Relaxed structures: Sn3S4Se2

Biaxial strain was applied to Sn3S4Se2 in the (0001) plane. Positive strain is tensile. The atoms and the rest of the lattice relaxed, so that the only stress is the imposed one.

Sn3S4Se2 (P-3m1), relaxed in PBE+D3(BJ) (GPAW):
{"group": "P-3m1", "cell": {"a": 3.721, "c": 17.58}, "sites": [["S", "2d", "1/3", "2/3", 0.5785], ["S", "2d", "1/3", "2/3", 0.917], ["Se", "2d", "1/3", "2/3", 0.246], ["Sn", "1a", 0, 0, 0], ["Sn", "2c", 0, 0, 0.3382]]}

Sn3S4Se2 (P-3m1), -1.5% biaxial strain in the (0001) plane, relaxed in PBE+D3(BJ) (GPAW):
{"group": "P-3m1", "cell": {"a": 3.667, "c": 17.812}, "sites": [["S", "2d", "1/3", "2/3", 0.5788], ["S", "2d", "1/3", "2/3", 0.917], ["Se", "2d", "1/3", "2/3", 0.246], ["Sn", "1a", 0, 0, 0], ["Sn", "2c", 0, 0, 0.338]]}

Sn3S4Se2 (P-3m1), -0.75% biaxial strain in the (0001) plane, relaxed in PBE+D3(BJ) (GPAW):
{"group": "P-3m1", "cell": {"a": 3.695, "c": 17.692}, "sites": [["S", "2d", "1/3", "2/3", 0.5787], ["S", "2d", "1/3", "2/3", 0.917], ["Se", "2d", "1/3", "2/3", 0.246], ["Sn", "1a", 0, 0, 0], ["Sn", "2c", 0, 0, 0.3381]]}

Sn3S4Se2 (P-3m1), +0.75% biaxial strain in the (0001) plane, relaxed in PBE+D3(BJ) (GPAW):
{"group": "P-3m1", "cell": {"a": 3.751, "c": 17.438}, "sites": [["S", "2d", "1/3", "2/3", 0.5782], ["S", "2d", "1/3", "2/3", 0.917], ["Se", "2d", "1/3", "2/3", 0.2461], ["Sn", "1a", 0, 0, 0], ["Sn", "2c", 0, 0, 0.3384]]}

Sn3S4Se2 (P-3m1), +1.5% biaxial strain in the (0001) plane, relaxed in PBE+D3(BJ) (GPAW):
{"group": "P-3m1", "cell": {"a": 3.779, "c": 17.297}, "sites": [["S", "2d", "1/3", "2/3", 0.578], ["S", "2d", "1/3", "2/3", 0.9169], ["Se", "2d", "1/3", "2/3", 0.246], ["Sn", "1a", 0, 0, 0], ["Sn", "2c", 0, 0, 0.3386]]}

Sn3S4Se2 (P-3m1), +1.5% biaxial strain in the (0001) plane, other dimensions held, relaxed in PBE+D3(BJ) (GPAW):
{"group": "P-3m1", "cell": {"a": 3.779, "c": 17.572}, "sites": [["S", "2d", "1/3", "2/3", 0.5793], ["S", "2d", "1/3", "2/3", 0.918], ["Se", "2d", "1/3", "2/3", 0.2471], ["Sn", "1a", 0, 0, 0], ["Sn", "2c", 0, 0, 0.3383]]}
